Cubic LaInF6 from first principles

The starting structure is a calculated one from the Alexandria database (agm002362602).

Method
Our DFT code relaxed the cell in r2SCAN, with our DFT code's soft PAW datasets, plane waves to 500 eV, Gaussian smearing of 0.02 eV. That geometry also served for the hybrid DSH+SOC (our DFT code). A copy was also relaxed with the hybrid HSE06 (our DFT code) and PBEsol (our DFT code).

Computing times, on virtual CPUs of a shared AMD EPYC server
Method | k-points | One run
r2SCAN (our DFT code) | 5×5×5 | 18 s on 1 CPU
PBEsol (our DFT code) | 5×5×5 | 14 s on 1 CPU
r2SCAN+D4 (our DFT code) | 5×5×5 | 13 s on 1 CPU
DSH+SOC (our DFT code) | 3×3×3 | 2.6 min on 2 CPUs
HSE06 (our DFT code) | 3×3×3 | 34 s on 1 CPU
HSE06+BSE (VASP) | 4×4×4 | not given
One run is the wall time to compute the 8-atom cell from scratch, at fixed geometry with those k-points, plus any analysis of its bands, orbitals and charges, which differs between methods. One run of DSH+SOC (our DFT code) leaves out the run for its permittivity. Semilocal runs correct the energies, forces and stresses of HSE06 (our DFT code) for a coarse k-mesh, and a single run's time leaves them out. The time of a method with +BSE in its name includes its semilocal bands and screening, but not the run whose gap it borrows.

DSH is the doubly screened hybrid on PBE, with full exact exchange at short range, a share 1/ε∞ at long range, and a range that follows from the valence electrons' density. By the cell's electronic permittivity in r2SCAN, 1/ε∞ is 51.0%. The HSE06 k-mesh is coarse, which can put its gap about 0.05 eV off.

Structure
The crystal is cubic (Fm-3m). Its primitive cell in fractional coordinates:
a, b, c = 6.232, 6.232, 6.232 Å; α, β, γ = 60°, 60°, 60°
F 0.7356 0.2644 0.2644
F 0.2644 0.7356 0.7356
F 0.2644 0.7356 0.2644
F 0.7356 0.2644 0.7356
F 0.2644 0.2644 0.7356
F 0.7356 0.7356 0.2644
In 0.5 0.5 0.5
La 0 0 0

La has 6 F at 2.33 Å; In has 6 F at 2.08 Å.

Stability
At 0 K, r2SCAN finds a vibration that is very soft or unstable, though PBEsol finds no imaginary vibration at the zone centre.

Properties
Band gap (eV): r2SCAN gives 6.92, HSE06 gives 8.14, PBEsol gives 6.11, DSH+SOC gives 12.21
Formation energy (eV/atom): r2SCAN gives −3.563, HSE06 gives −3.473, PBEsol gives −3.278
Volume per atom (Å³): r2SCAN gives 21.39, HSE06 gives 21.39, PBEsol gives 21.17
Mean static permittivity: r2SCAN gives 6.0, PBEsol gives 6.3
Bulk modulus (GPa): HSE06 gives 75, PBEsol gives 75
Harmonic-mean electron mass (m_e): r2SCAN gives 0.782, HSE06 gives 0.683, PBEsol gives 0.849
Harmonic-mean hole mass (m_e): HSE06 gives 1.17
Long-wavelength refractive index: r2SCAN gives 1.40, PBEsol gives 1.44

In r2SCAN the gap is indirect; the valence edge is mainly F p.